Relaxed structures from a DFT study of interstitial C in Y2O3 (Ia-3)

They can include metastable forms and reference structures, such as a clean host or a free molecule. Learned potentials proposed many of the starting structures, and made any amorphous part.

A periodic cell (CO96Y64, charge +2), relaxed in r2SCAN:
161
Lattice="-10.6087 -10.6087 0 -10.6087 0 -10.6087 0 -10.6087 -10.6087" pbc="T T T"
O -12.101 -11.976 -20.182
O -14.86 -14.414 -19.866
O -17.262 -16.953 -19.789
Y -13.601 -15.907 -18.568
Y -12.93 -10.599 -18.606
Y -10.574 -7.929 -18.276
Y -15.89 -13.244 -18.246
O -17.254 -14.842 -17.434
O -14.526 -11.635 -17.411
O -16.948 -19.701 -17.303
O -14.879 -17.393 -17.299
O -11.658 -12.1 -17.304
O -9.23 -9.529 -17.347
O -19.563 -17.228 -17.207
O -14.405 -14.521 -16.971
O -12.101 -9.234 -16.99
Y -10.667 -10.679 -16.009
Y -7.883 -8.178 -16.039
Y -13.27 -18.217 -15.918
Y -15.895 -15.885 -15.921
Y -10.615 -15.897 -15.914
Y -18.523 -13.587 -15.927
Y -13.284 -12.914 -15.911
Y -5.322 -10.608 -15.912
C -10.391 -7.564 -15.002
O -14.461 -19.836 -14.875
O -17.399 -17.255 -14.886
O -12.102 -14.512 -14.873
O -9.116 -11.871 -14.861
O -14.433 -9.243 -14.887
O -11.658 -17.391 -14.551
O -9.922 -8.726 -14.59
O -19.823 -14.888 -14.456
O -16.953 -14.41 -14.532
O -14.871 -12.102 -14.528
O -6.811 -9.504 -14.453
O -11.558 -7.248 -14.466
O -14.541 -16.953 -14.423
O -9.228 -14.815 -14.422
O -11.985 -11.617 -14.438
Y -15.926 -18.55 -13.614
Y -10.622 -13.242 -13.602
Y -18.225 -15.905 -13.262
Y -12.926 -15.903 -13.273
Y -13.618 -10.614 -13.256
Y -2.996 -10.605 -13.275
Y -8.236 -10.664 -13.194
Y -12.947 -5.261 -13.223
Y -10.612 -18.561 -12.945
Y -15.919 -13.259 -12.911
Y -5.293 -13.259 -12.929
Y -10.654 -8.005 -12.451
O -9.228 -16.952 -12.151
O -11.994 -20.168 -12.122
O -14.543 -14.868 -12.1
O -17.297 -11.649 -12.099
O -6.672 -11.649 -12.123
O -9.242 -6.339 -12.056
O -11.667 -14.392 -12.001
O -20.18 -12.115 -11.995
O -9.546 -12.11 -11.976
O -12.021 -9.637 -11.992
O -14.881 -9.119 -11.986
O -4.274 -9.111 -12.002
O -6.353 -6.788 -11.989
O -11.655 -3.812 -11.99
O -12.109 -17.282 -11.678
O -17.418 -14.532 -11.65
O -6.776 -14.528 -11.658
O -3.812 -11.983 -11.662
O -14.426 -11.986 -11.647
O -9.087 -9.273 -11.63
O -12.149 -6.665 -11.613
Y -7.955 -18.226 -10.654
Y -10.611 -15.911 -10.65
Y -15.908 -15.899 -10.611
Y -13.273 -13.61 -10.612
Y -18.566 -12.906 -10.613
Y -7.941 -12.931 -10.6
Y -15.933 -10.617 -10.608
Y -5.283 -10.601 -10.608
Y -2.651 -8.283 -10.634
Y -7.908 -7.585 -10.573
Y -10.596 -5.239 -10.563
Y -13.256 -2.97 -10.604
Y -10.624 -10.699 -10.538
Y -13.331 -8.339 -10.546
O -9.142 -14.511 -9.625
O -17.417 -9.226 -9.567
O -6.792 -9.227 -9.576
O -14.42 -6.683 -9.562
O -3.81 -6.675 -9.568
O -12.116 -12.009 -9.535
O -9.111 -3.909 -9.548
O -9.565 -17.4 -9.314
O -14.869 -14.421 -9.222
O -16.965 -12.095 -9.224
O -6.34 -12.094 -9.247
O -11.646 -9.125 -9.226
O -1.04 -9.1 -9.248
O -9.575 -6.796 -9.241
O -11.985 -14.894 -9.117
O -9.226 -11.679 -9.092
O -14.552 -9.575 -9.092
O -3.925 -9.556 -9.132
O -6.685 -6.338 -9.109
O -11.982 -4.235 -9.11
O -9.238 -1.017 -9.111
Y -10.62 -13.28 -8.302
Y -5.311 -7.959 -8.32
Y -15.922 -7.939 -8.312
Y -10.599 -2.637 -8.307
Y -8.216 -15.851 -8.079
Y -18.227 -10.601 -7.963
Y -7.609 -10.604 -7.957
Y -2.99 -5.296 -7.967
Y -12.929 -10.619 -7.922
Y -8.298 -5.294 -7.935
Y -10.611 -7.955 -7.604
Y -5.306 -2.645 -7.613
O -14.542 -11.657 -6.771
O -9.228 -9.565 -6.801
O -11.989 -6.342 -6.801
O -6.686 -4.246 -6.782
O -9.514 -14.396 -6.719
O -11.662 -12.127 -6.674
O -6.34 -9.111 -6.688
O -4.283 -6.798 -6.708
O -1.357 -6.368 -6.739
O -9.561 -3.781 -6.677
O -6.786 -11.978 -6.365
O -3.808 -3.933 -6.354
O -6.808 -1.361 -6.352
O -12.106 -9.238 -6.338
O -9.116 -6.669 -6.344
Y -10.471 -15.87 -5.435
Y -2.765 -7.676 -5.416
Y -13.258 -12.945 -5.3
Y -10.604 -10.62 -5.307
Y -5.319 -10.617 -5.306
Y -7.955 -8.295 -5.309
Y -5.304 -5.286 -5.309
Y -7.957 -2.968 -5.303
O -9.109 -11.999 -4.269
O -6.769 -6.672 -4.272
O -1.457 -4.043 -4.282
O -9.568 -9.123 -3.942
O -6.339 -3.797 -3.937
O -4.269 -1.491 -3.934
O -11.99 -11.697 -3.811
O -6.683 -9.557 -3.811
O -3.83 -6.377 -3.85
Y -10.591 -13.279 -3.011
Y -5.301 -7.959 -3.006
Y -8.302 -10.61 -2.662
Y -7.609 -5.292 -2.667
O -3.904 -4.254 -1.532
O -6.332 -6.784 -1.41
O -9.119 -9.233 -1.066
Y -10.611 -10.598 -0.025
Y -5.287 -5.309 -0.024

A periodic cell (CO96Y64, charge +4), relaxed in r2SCAN:
161
Lattice="-10.6087 -10.6087 0 -10.6087 0 -10.6087 0 -10.6087 -10.6087" pbc="T T T"
Y -15.934 -15.923 -21.187
O -12.114 -12.022 -20.232
O -14.882 -14.426 -19.829
O -17.288 -16.97 -19.716
Y -13.036 -10.781 -18.756
Y -13.603 -15.922 -18.545
Y -10.528 -7.905 -18.281
Y -15.934 -13.277 -18.214
O -17.293 -14.876 -17.391
O -11.705 -12.031 -17.373
O -14.547 -11.657 -17.408
O -9.222 -9.56 -17.377
O -16.921 -19.725 -17.308
O -14.876 -17.405 -17.283
O -14.413 -14.527 -16.951
O -19.746 -17.284 -16.943
Y -10.414 -10.96 -16.056
O -11.607 -8.925 -16.107
Y -7.81 -8.242 -16.018
Y -13.272 -18.236 -15.896
Y -15.885 -15.898 -15.895
Y -10.626 -15.916 -15.89
Y -18.547 -13.595 -15.89
Y -13.28 -12.923 -15.903
C -10.953 -8.325 -15.183
O -14.403 -9.231 -14.952
O -17.396 -17.278 -14.883
O -14.464 -19.855 -14.842
O -12.107 -14.517 -14.844
O -9.022 -11.98 -14.798
O -9.883 -8.858 -14.678
O -11.405 -7.219 -14.675
O -11.663 -17.406 -14.516
O -16.959 -14.41 -14.521
O -14.833 -12.095 -14.532
O -11.891 -11.628 -14.494
O -14.543 -16.968 -14.396
O -19.869 -14.912 -14.443
O -9.23 -14.86 -14.4
O -6.824 -9.529 -14.439
Y -15.921 -18.558 -13.587
Y -10.608 -13.297 -13.554
Y -18.215 -15.901 -13.26
Y -13.564 -10.615 -13.287
Y -12.928 -15.923 -13.244
Y -3 -10.617 -13.231
Y -12.99 -5.222 -13.172
Y -8.225 -10.693 -13.149
Y -10.617 -18.569 -12.904
Y -15.899 -13.257 -12.914
Y -5.315 -13.265 -12.9
Y -10.572 -7.94 -12.554
O -9.228 -16.969 -12.087
O -14.537 -14.866 -12.088
O -17.285 -11.657 -12.1
O -6.683 -11.671 -12.082
O -11.961 -9.582 -12.073
O -11.998 -20.173 -12.036
O -11.649 -14.424 -11.963
O -20.186 -12.111 -11.964
O -14.836 -9.136 -12.024
O -4.276 -9.11 -11.968
O -6.357 -6.784 -11.983
O -9.223 -6.309 -12.042
O -11.685 -3.814 -11.973
O -9.548 -12.123 -11.949
O -17.41 -14.53 -11.655
O -14.38 -11.978 -11.677
O -9.08 -9.242 -11.666
O -12.117 -6.669 -11.692
O -12.107 -17.298 -11.62
O -6.797 -14.545 -11.633
O -3.838 -11.993 -11.621
Y -7.936 -18.242 -10.623
Y -15.918 -15.896 -10.611
Y -10.612 -15.915 -10.611
Y -13.267 -13.604 -10.604
Y -7.953 -12.956 -10.554
Y -18.547 -12.918 -10.611
Y -10.617 -10.666 -10.554
Y -21.195 -10.611 -10.606
Y -15.897 -10.622 -10.63
Y -5.33 -10.602 -10.599
Y -13.292 -8.329 -10.583
Y -2.677 -8.289 -10.592
Y -7.919 -7.576 -10.566
Y -10.606 -5.254 -10.56
Y -13.297 -3.013 -10.598
O -17.381 -9.235 -9.577
O -6.829 -9.229 -9.559
O -14.405 -6.685 -9.573
O -3.841 -6.689 -9.554
O -9.115 -14.554 -9.542
O -12.103 -11.997 -9.544
O -9.122 -3.918 -9.55
O -9.548 -17.424 -9.224
O -14.868 -14.418 -9.223
O -16.944 -12.098 -9.234
O -6.351 -12.102 -9.217
O -11.643 -9.119 -9.234
O -9.588 -6.791 -9.232
O -11.985 -14.895 -9.088
O -9.238 -11.673 -9.09
O -14.523 -9.576 -9.127
O -3.969 -9.574 -9.118
O -6.707 -6.331 -9.107
O -11.994 -4.252 -9.104
O -9.235 -1.037 -9.09
O -1.119 -9.174 -9.036
Y -10.628 -13.261 -8.291
Y -15.882 -7.958 -8.314
Y -5.361 -7.959 -8.317
Y -10.592 -2.675 -8.33
Y -8.258 -15.894 -7.972
Y -18.188 -10.618 -7.991
Y -3.02 -5.293 -7.985
Y -12.923 -10.613 -7.928
Y -7.63 -10.612 -7.934
Y -8.314 -5.302 -7.934
Y -10.617 -7.957 -7.595
Y -5.305 -2.646 -7.614
O -14.549 -11.656 -6.765
O -9.239 -9.564 -6.774
O -1.427 -6.457 -6.76
O -11.993 -6.35 -6.775
O -6.697 -4.253 -6.782
O -9.557 -14.413 -6.687
O -11.667 -12.132 -6.657
O -6.351 -9.12 -6.67
O -4.375 -6.756 -6.713
O -9.593 -3.744 -6.65
O -6.807 -11.995 -6.337
O -12.108 -9.242 -6.331
O -9.116 -6.664 -6.332
O -3.815 -3.939 -6.342
O -6.826 -1.374 -6.345
Y -10.579 -15.796 -5.41
Y -2.931 -7.528 -5.375
Y -13.28 -12.93 -5.287
Y -10.614 -10.619 -5.285
Y -5.339 -10.631 -5.299
Y -7.967 -8.295 -5.288
Y -5.357 -5.254 -5.301
Y -7.926 -3.026 -5.287
Y -5.311 -0.026 -5.283
O -9.123 -12.008 -4.232
O -6.773 -6.68 -4.241
O -1.515 -4.044 -4.25
O -9.569 -9.127 -3.906
O -6.345 -3.814 -3.904
O -4.28 -1.5 -3.903
O -12.001 -11.697 -3.783
O -6.675 -9.566 -3.792
O -3.853 -6.356 -3.831
Y -10.608 -13.267 -2.975
Y -5.329 -7.978 -2.976
Y -8.302 -10.613 -2.643
Y -7.621 -5.314 -2.63
O -3.946 -4.267 -1.489
O -6.33 -6.811 -1.371
O -9.125 -9.242 -1.018

A periodic cell (CO96Y64, atomic moments summing to 1.3 μB), relaxed in r2SCAN:
161
Lattice="-10.6087 -10.6087 0 -10.6087 0 -10.6087 0 -10.6087 -10.6087" pbc="T T T"
O -12.109 -11.977 -20.181
O -14.883 -14.427 -19.844
O -17.292 -16.977 -19.72
Y -13.619 -15.919 -18.565
Y -12.924 -10.606 -18.566
Y -15.917 -13.263 -18.227
Y -10.602 -7.966 -18.219
O -17.293 -14.874 -17.417
O -14.539 -11.655 -17.415
O -9.227 -9.585 -17.409
O -16.965 -19.744 -17.292
O -14.876 -17.423 -17.293
O -11.658 -12.105 -17.299
O -19.712 -17.306 -16.953
O -14.425 -14.54 -16.96
O -12.091 -9.246 -16.952
Y -13.259 -18.214 -15.909
Y -15.916 -15.918 -15.922
Y -18.564 -13.607 -15.919
Y -13.265 -12.923 -15.923
Y -10.606 -10.632 -15.913
Y -5.298 -10.607 -15.902
Y -7.95 -8.312 -15.905
Y -10.598 -5.319 -15.91
O -14.419 -19.832 -14.863
O -17.398 -17.309 -14.879
O -12.104 -14.53 -14.869
O -9.108 -11.996 -14.866
O -14.424 -9.25 -14.877
O -16.951 -14.428 -14.559
O -11.658 -17.386 -14.535
O -14.871 -12.112 -14.548
O -9.564 -9.13 -14.538
O -11.642 -6.808 -14.535
O -14.538 -16.947 -14.418
O -19.837 -14.868 -14.422
O -9.229 -14.879 -14.416
O -11.98 -11.663 -14.429
O -6.677 -9.568 -14.41
Y -15.911 -18.554 -13.589
Y -10.608 -13.268 -13.6
Y -18.225 -15.939 -13.283
Y -12.934 -15.894 -13.25
Y -13.59 -10.625 -13.279
Y -8.297 -10.618 -13.256
Y -3.003 -10.601 -13.251
Y -12.915 -5.315 -13.261
Y -10.621 -18.543 -12.921
Y -15.929 -13.26 -12.928
Y -5.302 -13.265 -12.904
Y -10.607 -7.973 -12.919
O -12.003 -20.146 -12.104
O -9.233 -16.954 -12.091
O -14.557 -14.853 -12.066
O -20.283 -12.047 -12.056
O -17.341 -11.652 -12.147
O -6.682 -11.657 -12.096
O -11.981 -9.584 -12.102
O -9.243 -6.36 -12.108
O -11.664 -14.408 -11.978
O -9.563 -12.108 -11.983
O -14.853 -9.116 -12.007
O -4.269 -9.115 -11.983
O -6.337 -6.775 -11.968
O -11.652 -3.82 -11.993
O -12.111 -17.275 -11.651
O -17.455 -14.538 -11.739
O -14.422 -11.975 -11.68
O -9.111 -9.236 -11.65
O -12.126 -6.71 -11.669
O -6.796 -14.544 -11.635
O -3.811 -11.985 -11.645
Y -18.755 -13 -10.789
Y -15.914 -10.563 -10.69
Y -10.632 -21.184 -10.611
Y -7.968 -18.229 -10.603
Y -10.61 -15.904 -10.608
Y -13.273 -13.593 -10.58
Y -7.953 -12.919 -10.601
Y -10.603 -10.613 -10.602
Y -5.308 -10.604 -10.604
Y -13.257 -8.316 -10.609
Y -2.674 -8.278 -10.609
Y -7.955 -7.605 -10.61
Y -15.913 -5.319 -10.606
Y -10.656 -5.347 -10.602
Y -13.265 -3.001 -10.611
Y -5.355 -5.219 -10.547
O -9.107 -14.538 -9.563
O -12.095 -11.987 -9.556
O -17.423 -9.264 -9.558
O -6.801 -9.226 -9.566
O -14.421 -6.699 -9.564
O -3.837 -6.667 -9.57
O -9.245 -3.945 -9.634
C -16.859 -12.305 -9.331
O -9.57 -17.41 -9.229
O -6.346 -12.098 -9.23
O -11.651 -9.114 -9.23
O -1.059 -9.098 -9.229
O -9.556 -6.791 -9.228
O -9.215 -1.052 -9.17
O -11.96 -14.88 -9.105
O -14.777 -14.437 -9.139
O -9.226 -11.656 -9.112
O -14.547 -9.582 -9.136
O -3.932 -9.557 -9.114
O -6.694 -6.338 -9.107
O -12.023 -4.262 -9.111
O -6.749 -2.87 -9.04
Y -10.602 -13.266 -8.295
Y -15.916 -7.975 -8.302
Y -5.311 -7.948 -8.302
Y -10.624 -2.651 -8.322
Y -8.299 -15.921 -7.957
Y -12.923 -10.613 -7.959
Y -7.613 -10.605 -7.959
Y -2.96 -5.345 -7.951
Y -8.279 -5.234 -7.982
Y -18.249 -10.606 -7.935
Y -10.603 -7.939 -7.619
Y -5.191 -2.779 -7.405
O -9.23 -9.55 -6.808
O -1.355 -6.376 -6.788
O -11.99 -6.339 -6.798
O -9.565 -14.433 -6.681
O -11.638 -12.097 -6.679
O -14.496 -11.663 -6.743
O -6.352 -9.113 -6.685
O -4.246 -6.827 -6.669
O -6.664 -4.358 -6.661
O -9.553 -3.784 -6.696
O -6.801 -11.99 -6.355
O -12.109 -9.223 -6.355
O -9.106 -6.652 -6.368
O -6.772 -1.404 -6.356
O -3.747 -3.992 -6.258
Y -13.227 -12.903 -5.271
Y -10.608 -10.591 -5.321
Y -5.311 -10.615 -5.312
Y -7.961 -8.281 -5.32
Y -2.641 -7.636 -5.295
Y -10.608 -5.295 -5.313
Y -7.942 -3.017 -5.285
Y -5.292 -5.366 -5.242
O -9.126 -11.983 -4.286
O -1.482 -3.935 -4.26
O -6.803 -6.702 -4.226
O -9.58 -9.089 -3.944
O -6.335 -3.827 -3.891
O -4.262 -1.495 -3.915
O -11.991 -11.636 -3.817
O -6.694 -9.569 -3.827
O -3.913 -6.398 -3.775
Y -10.632 -13.267 -3.031
Y -5.313 -7.98 -2.993
Y -8.332 -10.582 -2.685
Y -7.613 -5.311 -2.633
O -3.926 -4.271 -1.491
O -6.351 -6.821 -1.365
O -9.128 -9.217 -1.054

A periodic cell (CO96Y64, charge -2), relaxed in r2SCAN:
161
Lattice="-10.6087 -10.6087 0 -10.6087 0 -10.6087 0 -10.6087 -10.6087" pbc="T T T"
O -12.056 -12.012 -20.149
O -14.858 -14.436 -19.814
O -17.295 -16.978 -19.699
Y -12.938 -10.615 -18.605
Y -13.604 -15.925 -18.537
Y -10.623 -7.94 -18.25
Y -15.928 -13.259 -18.242
O -17.297 -14.868 -17.411
O -14.552 -11.657 -17.421
O -9.257 -9.541 -17.443
O -16.967 -19.76 -17.282
O -14.877 -17.412 -17.269
O -11.696 -12.103 -17.298
O -19.748 -17.245 -17.003
O -14.434 -14.536 -16.95
O -12.155 -9.207 -17.017
Y -10.678 -10.576 -15.951
Y -7.978 -8.251 -15.96
Y -13.29 -18.25 -15.883
Y -15.921 -15.913 -15.898
Y -10.589 -15.905 -15.891
Y -18.563 -13.601 -15.923
Y -13.286 -12.915 -15.92
Y -5.441 -10.722 -15.711
O -9.317 -11.987 -14.999
O -14.48 -19.87 -14.859
O -17.438 -17.231 -14.887
O -12.12 -14.541 -14.88
O -14.421 -9.234 -14.876
O -9.656 -9.037 -14.6
O -11.661 -17.418 -14.523
O -16.96 -14.399 -14.532
O -14.9 -12.103 -14.538
O -6.792 -9.394 -14.505
O -11.658 -6.773 -14.548
O -14.553 -16.969 -14.406
O -19.84 -14.865 -14.436
O -9.223 -14.864 -14.36
O -12.054 -11.633 -14.433
O -6.893 -12.072 -13.726
Y -15.958 -18.607 -13.58
Y -10.644 -13.233 -13.632
Y -8.413 -10.55 -13.354
Y -18.23 -15.905 -13.262
Y -12.929 -15.922 -13.262
Y -13.631 -10.607 -13.258
Y -12.902 -5.311 -13.254
Y -2.992 -10.623 -13.244
Y -5.194 -13.311 -12.96
Y -10.598 -18.573 -12.912
Y -15.923 -13.257 -12.911
Y -10.632 -7.931 -12.912
C -6.499 -11.495 -12.394
O -11.948 -20.179 -12.107
O -9.217 -16.977 -12.099
O -14.547 -14.869 -12.107
O -17.292 -11.649 -12.09
O -12.019 -9.555 -12.108
O -9.24 -6.32 -12.098
O -11.675 -14.415 -11.998
O -20.158 -12.114 -11.986
O -9.62 -12.072 -12.024
O -14.885 -9.119 -11.976
O -4.163 -9.034 -11.988
O -6.37 -6.783 -11.981
O -11.612 -3.824 -11.977
O -12.081 -17.278 -11.659
O -17.413 -14.525 -11.651
O -6.777 -14.574 -11.639
O -14.431 -11.989 -11.65
O -3.645 -12.011 -11.615
O -9.197 -9.172 -11.64
O -12.102 -6.683 -11.631
Y -7.918 -12.879 -10.701
Y -5.323 -10.637 -10.731
Y -7.951 -18.23 -10.603
Y -10.592 -15.891 -10.639
Y -13.267 -13.605 -10.612
Y -18.562 -12.917 -10.591
Y -15.921 -10.612 -10.595
Y -10.619 -10.593 -10.619
Y -13.272 -8.303 -10.595
Y -2.632 -8.291 -10.611
Y -7.963 -7.624 -10.607
Y -15.903 -5.315 -10.588
Y -10.593 -5.307 -10.58
Y -5.317 -5.304 -10.607
Y -13.227 -3.026 -10.583
Y -10.604 -0.02 -10.607
O -9.114 -14.518 -9.595
O -12.125 -11.978 -9.566
O -17.409 -9.241 -9.556
O -6.801 -9.213 -9.557
O -3.809 -6.664 -9.588
O -14.415 -6.701 -9.527
O -9.098 -3.927 -9.536
O -9.572 -17.391 -9.251
O -14.876 -14.411 -9.233
O -16.95 -12.107 -9.223
O -6.368 -12.115 -9.245
O -9.232 -11.632 -9.153
O -11.673 -9.106 -9.214
O -1.013 -9.134 -9.245
O -9.561 -6.798 -9.206
O -11.982 -14.863 -9.13
O -14.545 -9.575 -9.112
O -3.901 -9.54 -9.128
O -6.679 -6.334 -9.105
O -11.958 -4.282 -9.065
O -9.218 -1.054 -9.107
Y -10.592 -13.239 -8.339
Y -15.921 -7.984 -8.265
Y -5.291 -7.98 -8.333
Y -10.583 -2.655 -8.251
Y -8.307 -15.885 -7.985
Y -7.604 -10.611 -7.997
Y -2.997 -5.304 -7.974
Y -18.217 -10.616 -7.931
Y -12.943 -10.611 -7.932
Y -8.285 -5.286 -7.911
Y -10.617 -7.953 -7.597
Y -5.306 -2.65 -7.589
O -14.559 -11.654 -6.767
O -9.229 -9.567 -6.814
O -11.991 -6.354 -6.763
O -1.381 -6.33 -6.807
O -6.675 -4.253 -6.764
O -9.57 -14.39 -6.7
O -11.628 -12.085 -6.708
O -6.339 -9.119 -6.692
O -4.237 -6.829 -6.712
O -9.535 -3.802 -6.623
O -6.806 -11.984 -6.359
O -3.793 -3.945 -6.361
O -6.817 -1.399 -6.351
O -12.105 -9.235 -6.328
O -9.114 -6.69 -6.326
Y -10.614 -15.896 -5.321
Y -13.23 -12.92 -5.331
Y -10.596 -10.613 -5.309
Y -5.309 -10.611 -5.322
Y -7.95 -8.324 -5.312
Y -2.654 -7.608 -5.316
Y -5.303 -5.35 -5.329
Y -7.889 -2.929 -5.127
O -9.097 -11.988 -4.26
O -6.79 -6.745 -4.264
O -1.483 -3.921 -4.252
O -9.554 -9.12 -3.926
O -6.265 -3.994 -3.922
O -4.113 -1.552 -3.938
O -11.939 -11.638 -3.817
O -6.676 -9.595 -3.813
O -3.914 -6.37 -3.81
Y -10.604 -13.258 -2.995
Y -5.303 -7.969 -3
Y -8.295 -10.615 -2.648
Y -7.574 -5.325 -2.642
O -6.332 -6.827 -1.363
O -3.861 -4.354 -1.418
O -9.096 -9.244 -1.038

A periodic cell (CO96Y64, charge -1, atomic moments summing to 0.7 μB), relaxed in r2SCAN:
161
Lattice="-10.6087 -10.6087 0 -10.6087 0 -10.6087 0 -10.6087 -10.6087" pbc="T T T"
O -12.103 -11.986 -20.188
O -14.872 -14.416 -19.857
O -17.298 -16.957 -19.72
Y -13.605 -15.91 -18.587
Y -12.934 -10.61 -18.581
Y -15.918 -13.244 -18.247
Y -10.609 -7.968 -18.201
O -17.295 -14.852 -17.428
O -14.543 -11.646 -17.412
O -9.236 -9.569 -17.387
O -16.972 -19.717 -17.274
O -14.859 -17.399 -17.31
O -11.67 -12.11 -17.306
O -14.414 -14.519 -16.991
O -12.121 -9.237 -16.96
O -19.723 -17.306 -16.936
Y -15.896 -21.194 -15.876
Y -13.227 -18.198 -15.935
Y -15.907 -15.9 -15.938
Y -18.564 -13.598 -15.921
Y -13.273 -12.913 -15.921
Y -10.62 -10.622 -15.911
Y -7.953 -8.303 -15.873
Y -10.601 -5.317 -15.888
O -14.281 -19.818 -14.874
O -17.382 -17.259 -14.886
O -12.1 -14.534 -14.89
O -9.197 -12.043 -14.881
O -14.433 -9.228 -14.872
O -11.621 -17.395 -14.541
O -14.472 -16.862 -14.488
O -16.947 -14.396 -14.55
O -14.887 -12.098 -14.544
O -9.611 -9.139 -14.514
O -11.67 -6.801 -14.527
O -19.83 -14.856 -14.422
O -9.236 -14.893 -14.425
O -12.014 -11.657 -14.417
C -6.589 -9.639 -14.227
Y -15.788 -18.473 -13.571
Y -10.638 -13.29 -13.617
Y -18.19 -15.899 -13.268
Y -12.9 -15.898 -13.264
Y -13.626 -10.611 -13.264
Y -2.975 -10.6 -13.26
Y -12.924 -5.302 -13.26
Y -8.449 -10.687 -13.171
O -6.954 -9.093 -13.015
Y -10.602 -18.563 -12.918
Y -15.912 -13.253 -12.914
Y -5.335 -13.245 -12.924
Y -10.633 -7.978 -12.895
O -11.952 -20.179 -12.094
O -9.232 -16.957 -12.088
O -14.527 -14.856 -12.098
O -6.758 -11.757 -12.059
O -17.289 -11.628 -12.101
O -12.041 -9.582 -12.093
O -9.222 -6.354 -12.146
O -11.659 -14.439 -11.977
O -20.169 -12.096 -11.987
O -14.896 -9.114 -11.985
O -4.17 -9.087 -11.981
O -6.273 -6.642 -11.979
O -11.654 -3.809 -11.997
O -9.647 -12.176 -11.928
O -12.1 -17.298 -11.659
O -17.404 -14.482 -11.651
O -3.846 -11.976 -11.655
O -6.819 -14.574 -11.64
O -14.424 -11.983 -11.646
O -12.114 -6.681 -11.644
O -9.283 -9.235 -11.537
Y -5.368 -10.56 -10.705
Y -7.911 -7.649 -10.731
Y -7.957 -18.224 -10.603
Y -15.918 -15.872 -10.585
Y -10.615 -15.925 -10.598
Y -13.264 -13.606 -10.601
Y -18.562 -12.9 -10.605
Y -7.969 -12.95 -10.578
Y -21.209 -10.605 -10.605
Y -15.92 -10.604 -10.597
Y -10.671 -10.629 -10.57
Y -13.282 -8.305 -10.606
Y -2.636 -8.3 -10.592
Y -10.592 -5.312 -10.625
Y -13.272 -2.985 -10.629
O -17.417 -9.232 -9.551
O -6.805 -9.22 -9.581
O -14.434 -6.684 -9.572
O -3.797 -6.669 -9.555
O -9.114 -3.922 -9.581
O -9.13 -14.564 -9.536
O -12.145 -12.006 -9.511
O -9.537 -6.808 -9.277
O -9.571 -17.423 -9.217
O -14.848 -14.393 -9.204
O -16.953 -12.099 -9.225
O -6.349 -12.079 -9.241
O -11.69 -9.115 -9.222
O -1.033 -9.124 -9.215
O -11.987 -14.882 -9.108
O -9.25 -11.672 -9.088
O -14.551 -9.563 -9.101
O -3.944 -9.572 -9.136
O -6.679 -6.356 -9.133
O -11.986 -4.26 -9.138
O -9.23 -1.039 -9.103
Y -10.62 -13.272 -8.276
Y -15.923 -7.955 -8.288
Y -5.306 -7.955 -8.319
Y -10.61 -2.656 -8.311
Y -7.612 -10.603 -7.978
Y -8.288 -5.315 -7.989
Y -8.306 -15.927 -7.942
Y -18.218 -10.61 -7.928
Y -12.93 -10.6 -7.928
Y -2.995 -5.304 -7.943
Y -10.588 -7.957 -7.65
Y -5.301 -2.639 -7.591
O -14.52 -11.66 -6.784
O -9.223 -9.563 -6.806
O -11.962 -6.335 -6.836
O -1.376 -6.349 -6.785
O -6.68 -4.269 -6.805
O -9.574 -14.435 -6.669
O -11.645 -12.098 -6.664
O -6.348 -9.11 -6.695
O -4.267 -6.801 -6.682
O -9.557 -3.809 -6.698
O -6.803 -11.979 -6.361
O -12.069 -9.214 -6.363
O -9.102 -6.683 -6.373
O -6.79 -1.386 -6.355
O -3.809 -3.932 -6.328
Y -13.257 -12.918 -5.288
Y -10.605 -10.598 -5.307
Y -5.312 -10.606 -5.318
Y -7.958 -8.301 -5.317
Y -2.659 -7.615 -5.301
Y -10.592 -5.305 -5.325
Y -5.315 -5.304 -5.305
Y -7.958 -2.982 -5.302
O -9.103 -11.979 -4.265
O -6.804 -6.689 -4.264
O -1.484 -3.932 -4.258
O -9.559 -9.109 -3.929
O -6.359 -3.82 -3.926
O -4.225 -1.508 -3.918
O -11.962 -11.653 -3.804
O -6.686 -9.568 -3.825
O -3.936 -6.349 -3.809
Y -10.599 -13.259 -2.997
Y -5.316 -7.959 -3.001
Y -8.298 -10.602 -2.655
Y -7.621 -5.313 -2.654
O -3.938 -4.257 -1.503
O -6.353 -6.809 -1.379
O -9.104 -9.229 -1.042
Y -5.31 -5.306 -0.007
